Relaxed structures: Ni2CuGe4

Films of Ni2CuGe4 were cut with (0001) or (10-11) faces. Each has the bulk's composition, and bare surfaces. Indices refer to the conventional cell of the ordered crystal (R-3m). The in-plane lattice was held at the bulk's, and all atoms relaxed.

Ni2CuGe4 (R-3m), relaxed in PBEsol (Quantum ESPRESSO):
{"group": "R-3m", "cell": {"a": 3.815, "c": 24.339}, "sites": [["Cu", "3a", 0, 0, 0], ["Ge", "6c", 0, 0, 0.1994], ["Ge", "6c", 0, 0, 0.386], ["Ni", "6c", 0, 0, 0.0986]]}

The (0001) surface of Ni2CuGe4 (R-3m), 16.2 Å film, relaxed in r2SCAN (VASP):
14
Lattice="3.8283 0 0 -1.9142 3.3154 0 0 0 27.6412" pbc="T T F"
Ge 0 0 6.565
Ni 0 2.21 7.292
Ge 1.914 1.105 8.385
Cu 0 2.21 9.728
Ge 0 0 11.063
Ni 0 2.21 12.169
Ge 1.914 1.105 13.014
Ge 0 2.21 14.627
Ni 1.914 1.105 15.473
Ge 0 0 16.578
Cu 1.914 1.105 17.913
Ge 0 2.21 19.256
Ni 1.914 1.105 20.349
Ge 0 0 21.076

The (0001) surface of Ni2CuGe4 (R-3m), 16.2 Å film, relaxed in PBEsol (Quantum ESPRESSO):
14
Lattice="3.8146 0 0 -1.9073 3.3035 0 0 0 27.6412" pbc="T T F"
Ge 0 0 6.6
Ni 0 2.202 7.325
Ge 1.907 1.101 8.447
Cu 0 2.202 9.745
Ge 0 0 11.052
Ni 0 2.202 12.169
Ge 1.907 1.101 13.014
Ge 0 2.202 14.627
Ni 1.907 1.101 15.473
Ge 0 0 16.589
Cu 1.907 1.101 17.896
Ge 0 2.202 19.194
Ni 1.907 1.101 20.316
Ge 0 0 21.042

The (10-11) surface of Ni2CuGe4 (R-3m), 9.8 Å film, relaxed in r2SCAN (VASP):
21
Lattice="3.8283 0 0 -1.9142 8.2146 0 0 0 22.0846" pbc="T T F"
Ge 1.914 6.636 6.864
Ge 0 3.079 6.987
Ni 0 5.437 7.557
Cu 0 7.786 8.033
Ni 1.914 2.023 8.067
Ge 1.914 4.366 8.408
Ge 0 0.82 8.866
Ge 0 6.105 9.881
Ge 1.914 2.54 10.357
Ni 1.914 4.911 10.825
Cu 1.914 7.323 11.042
Ni 0 1.52 11.26
Ge 0 3.891 11.727
Ge 1.914 0.326 12.203
Ge 1.914 5.611 13.219
Ge 0 2.065 13.677
Ni 0 4.408 14.017
Cu 0 6.86 14.051
Ni 1.914 0.994 14.527
Ge 1.914 3.352 15.098
Ge 1.914 8.009 15.221

The (10-11) surface of Ni2CuGe4 (R-3m), 9.8 Å film, relaxed in PBEsol (Quantum ESPRESSO):
21
Lattice="3.8146 0 0 -1.9073 8.1875 0 0 0 22.0846" pbc="T T F"
Ge 1.907 6.61 6.856
Ge 0 3.043 7
Ni 0 5.402 7.54
Cu 0 7.755 8.002
Ni 1.907 1.997 8.065
Ge 1.907 4.345 8.424
Ge 0 0.779 8.9
Ge 0 6.111 9.86
Ge 1.907 2.52 10.353
Ni 1.907 4.9 10.813
Cu 1.907 7.299 11.042
Ni 0 1.51 11.271
Ge 0 3.889 11.731
Ge 1.907 0.299 12.225
Ge 1.907 5.631 13.185
Ge 0 2.064 13.661
Ni 0 4.413 14.019
Cu 0 6.843 14.083
Ni 1.907 1.007 14.545
Ge 1.907 3.366 15.084
Ge 1.907 7.988 15.228
